Relaxed structures: KCrS2

In KCrS2, one K atom in 7 was replaced by Na or Sr. All runs used one cell of 28 atoms, in which the atoms and the lattice relaxed.

Na substituting for K in KCrS2 (R-3m), 1 in 7, spin-polarized, relaxed in r2SCAN (VASP):
{"group": "R-3", "cell": {"a": 9.63, "c": 21.024}, "sites": [["Cr", "3a", 0, 0, 0], ["Cr", "18f", 0.0468, 0.2376, 0.667], ["K", "18f", 0.049, 0.2397, 0.1665], ["Na", "3b", 0, 0, 0.5], ["S", "6c", 0, 0, 0.2732], ["S", "18f", 0.0462, 0.2329, 0.3942], ["S", "18f", 0.0482, 0.2389, 0.9406]]}

Na substituting for K in KCrS2 (R-3m), 1 in 7, spin-polarized, relaxed in PBEsol (GPAW):
{"group": "R-3", "cell": {"a": 9.526, "c": 20.677}, "sites": [["Cr", "3a", 0, 0, 0], ["Cr", "18f", 0.0466, 0.2378, 0.6673], ["K", "18f", 0.0493, 0.2402, 0.1665], ["Na", "3b", 0, 0, 0.5], ["S", "6c", 0, 0, 0.2734], ["S", "18f", 0.0461, 0.2327, 0.3934], ["S", "18f", 0.048, 0.2387, 0.941]]}

Sr substituting for K in KCrS2 (R-3m), 1 in 7, spin-polarized, relaxed in r2SCAN (VASP):
{"group": "R-3", "cell": {"a": 9.771, "c": 20.805}, "sites": [["Cr", "3b", 0, 0, 0.5], ["Cr", "18f", 0.049, 0.811, 0.1661], ["K", "18f", 0.041, 0.8118, 0.6664], ["S", "6c", 0, 0, 0.225], ["S", "18f", 0.0473, 0.8081, 0.4409], ["S", "18f", 0.0494, 0.8129, 0.8966], ["Sr", "3a", 0, 0, 0]]}

Sr substituting for K in KCrS2 (R-3m), 1 in 7, spin-polarized, relaxed in PBEsol (GPAW):
{"group": "R-3", "cell": {"a": 9.577, "c": 20.398}, "sites": [["Cr", "3a", 0, 0, 0], ["Cr", "18f", 0.0479, 0.2379, 0.6662], ["K", "18f", 0.0426, 0.2302, 0.1666], ["S", "6c", 0, 0, 0.2753], ["S", "18f", 0.0471, 0.2364, 0.3951], ["S", "18f", 0.048, 0.2394, 0.9411], ["Sr", "3b", 0, 0, 0.5]]}
